Relaxed structures: La2PdGe2

Films of La2PdGe2 with (010) faces were cut to different thicknesses. Each has the bulk's composition, and bare surfaces. Indices refer to the conventional cell of the ordered crystal (C2/m). The in-plane lattice was held at the bulk's, and all atoms relaxed.

La2PdGe2 (C2/m), relaxed in PBEsol:
{"group": "C2/m", "cell": {"a": 10.998, "b": 4.392, "c": 11.207, "beta": 118.76}, "sites": [["Ge", "4i", 0.0466, 0, 0.9185], ["Ge", "4i", 0.1195, 0.5, 0.6125], ["La", "4i", 0.0957, 0, 0.3954], ["La", "4i", 0.2058, 0.5, 0.1465], ["Pd", "4i", 0.0646, 0.5, 0.8135]]}

The (010) surface of La2PdGe2 (C2/m), 4.4 Å film, relaxed in r2SCAN:
20
Lattice="11.3631 0.0908 0 -5.2885 9.8144 0 0 0 15.1939" pbc="T T F"
La 0.205 2.009 6.024
La 5.87 7.896 6.024
Ge -1.916 3.942 6.385
Ge 7.991 5.963 6.385
La 5.667 3.811 6.596
La 0.407 6.094 6.596
Pd 8.503 1.591 6.966
Pd -2.429 8.314 6.966
Ge 2.567 3.8 7.075
Ge 3.508 6.105 7.075
Ge 6.152 1.198 8.119
Ge -0.078 8.707 8.119
Pd 0.215 3.407 8.227
Pd 5.859 6.498 8.227
La 3.051 1.187 8.598
La 3.023 8.718 8.598
Ge 10.635 1.056 8.809
Ge -4.561 8.849 8.809
La 8.514 2.989 9.17
La -2.439 6.916 9.17

The (010) surface of La2PdGe2 (C2/m), 4.4 Å film, relaxed in PBEsol:
20
Lattice="11.2126 -0.0016 0 -5.2969 9.6442 0 0 0 15.1939" pbc="T T F"
La 0.242 1.897 6.065
La 5.674 7.745 6.065
Ge -1.933 3.83 6.348
Ge 7.849 5.813 6.348
La 5.583 3.686 6.543
La 0.332 5.957 6.543
Pd 8.506 1.368 6.963
Pd -2.59 8.275 6.963
Ge 2.466 3.698 7.119
Ge 3.45 5.945 7.119
Ge 6.098 1.123 8.075
Ge -0.183 8.52 8.075
Pd 0.059 3.453 8.231
Pd 5.857 6.19 8.231
La 2.981 1.135 8.651
La 2.935 8.508 8.651
Ge 10.497 0.991 8.846
Ge -4.581 8.652 8.846
La 8.322 2.923 9.129
La -2.407 6.719 9.129

The (010) surface of La2PdGe2 (C2/m), 6.6 Å film, relaxed in r2SCAN:
30
Lattice="11.3631 0.0908 0 -5.2885 9.8144 0 0 0 17.3877" pbc="T T F"
Ge -1.543 4.294 6.392
Ge 7.618 5.611 6.392
La 4.963 3.98 6.527
La 1.111 5.925 6.527
Ge 6.257 1.137 6.556
Ge -0.182 8.768 6.556
Pd 8.783 0.903 6.719
La 0.448 2.072 6.727
La 5.627 7.833 6.727
Pd -2.709 9.002 6.719
Ge 10.146 0.289 8.694
La 3.966 1.038 8.694
La 8.166 3.03 8.694
Ge 2.424 3.805 8.694
Pd -0.195 4.353 8.694
Pd 6.27 5.552 8.694
Ge 3.651 6.1 8.694
La -2.092 6.875 8.694
La 2.109 8.867 8.694
Ge -4.072 9.617 8.694
Pd 8.783 0.903 10.669
La 0.448 2.072 10.661
La 5.627 7.833 10.661
Pd -2.709 9.002 10.669
Ge 6.257 1.137 10.832
Ge -0.182 8.768 10.832
La 4.963 3.98 10.86
La 1.111 5.925 10.86
Ge -1.543 4.294 10.996
Ge 7.618 5.611 10.996

The (010) surface of La2PdGe2 (C2/m), 6.6 Å film, relaxed in PBEsol:
30
Lattice="11.2126 -0.0016 0 -5.2969 9.6442 0 0 0 17.3877" pbc="T T F"
Ge -1.617 3.99 6.319
Ge 7.532 5.652 6.319
Ge 6.188 1.102 6.603
La 4.882 3.948 6.614
La 1.034 5.695 6.614
Ge -0.272 8.541 6.603
Pd 8.771 1.325 6.717
La 0.594 1.958 6.699
La 5.322 7.684 6.699
Pd -2.856 8.318 6.717
Ge 10 0.344 8.694
La 3.914 0.901 8.694
La 7.854 3.043 8.694
Ge 2.428 3.626 8.694
Pd -0.276 4.057 8.694
Pd 6.192 5.586 8.694
Ge 3.487 6.016 8.694
La -1.938 6.599 8.694
La 2.001 8.742 8.694
Ge -4.085 9.299 8.694
Pd 8.771 1.325 10.671
La 0.594 1.958 10.689
La 5.322 7.684 10.689
Pd -2.856 8.318 10.671
Ge 6.188 1.102 10.785
La 4.882 3.948 10.774
La 1.034 5.695 10.774
Ge -0.272 8.541 10.785
Ge -1.617 3.99 11.068
Ge 7.532 5.652 11.068

The (010) surface of La2PdGe2 (C2/m), 8.8 Å film, relaxed in r2SCAN:
40
Lattice="11.3631 0.0908 0 -5.2885 9.8144 0 0 0 19.5816" pbc="T T F"
La 4.939 3.916 6.347
La 1.135 5.989 6.347
Ge -1.518 4.398 6.381
Ge 7.593 5.508 6.381
Ge 6.254 1.16 6.723
Ge -0.18 8.745 6.723
Pd 8.758 0.673 6.759
La 0.401 2.023 6.797
La 5.674 7.883 6.797
Pd -2.683 9.232 6.759
Ge 2.443 3.808 8.327
Ge 3.631 6.098 8.327
La 8.18 2.965 8.624
Pd -0.152 4.338 8.586
Pd 6.226 5.567 8.586
La -2.105 6.94 8.624
Ge 10.164 0.447 8.799
Ge -4.09 9.458 8.799
La 3.975 0.988 8.854
La 2.099 8.918 8.854
La 4.743 4.01 10.728
La 1.331 5.895 10.728
Ge -1.445 4.551 10.782
Ge 7.52 5.354 10.782
Pd 8.87 0.66 10.995
La 0.539 2.033 10.958
La 5.535 7.872 10.958
Pd -2.796 9.245 10.995
Ge 6.276 1.19 11.255
Ge -0.201 8.715 11.255
La 8.318 2.975 12.785
Pd -0.039 4.325 12.823
Pd 6.114 5.581 12.823
La -2.243 6.93 12.785
Ge 2.465 3.838 12.858
Ge 3.61 6.067 12.858
Ge 10.237 0.6 13.201
La 3.779 1.082 13.235
La 2.295 8.823 13.235
Ge -4.162 9.305 13.201

The (010) surface of La2PdGe2 (C2/m), 8.8 Å film, relaxed in PBEsol:
40
Lattice="11.2126 -0.0016 0 -5.2969 9.6442 0 0 0 19.5816" pbc="T T F"
La 4.814 3.833 6.442
Ge -1.574 4.213 6.367
Ge 7.489 5.429 6.367
La 1.102 5.81 6.442
Pd 8.681 0.657 6.745
Ge 6.194 1.092 6.714
Ge -0.278 8.551 6.714
Pd -2.766 8.985 6.745
La 0.425 1.939 6.778
La 5.491 7.704 6.778
Ge 2.353 3.684 8.433
Ge 3.562 5.958 8.433
Pd -0.217 4.223 8.577
Pd 6.133 5.419 8.577
La 8.006 2.834 8.68
La -2.09 6.809 8.68
Ge 10.022 0.373 8.803
La 3.931 0.954 8.841
La 1.985 8.689 8.841
Ge -4.106 9.269 8.803
La 4.633 3.867 10.741
La 1.282 5.776 10.741
Ge -1.457 4.447 10.778
Ge 7.373 5.196 10.778
La 0.558 1.986 10.902
La 5.357 7.656 10.902
Pd 8.781 0.597 11.004
Pd -2.866 9.045 11.004
Ge 6.211 1.136 11.149
Ge -0.295 8.507 11.149
La 8.139 2.881 12.804
Pd -0.117 4.163 12.837
Pd 6.033 5.479 12.837
La -2.223 6.761 12.804
Ge 2.37 3.729 12.867
Ge 3.545 5.914 12.867
La 3.75 0.988 13.14
La 2.165 8.655 13.14
Ge 10.138 0.607 13.215
Ge -4.222 9.035 13.215
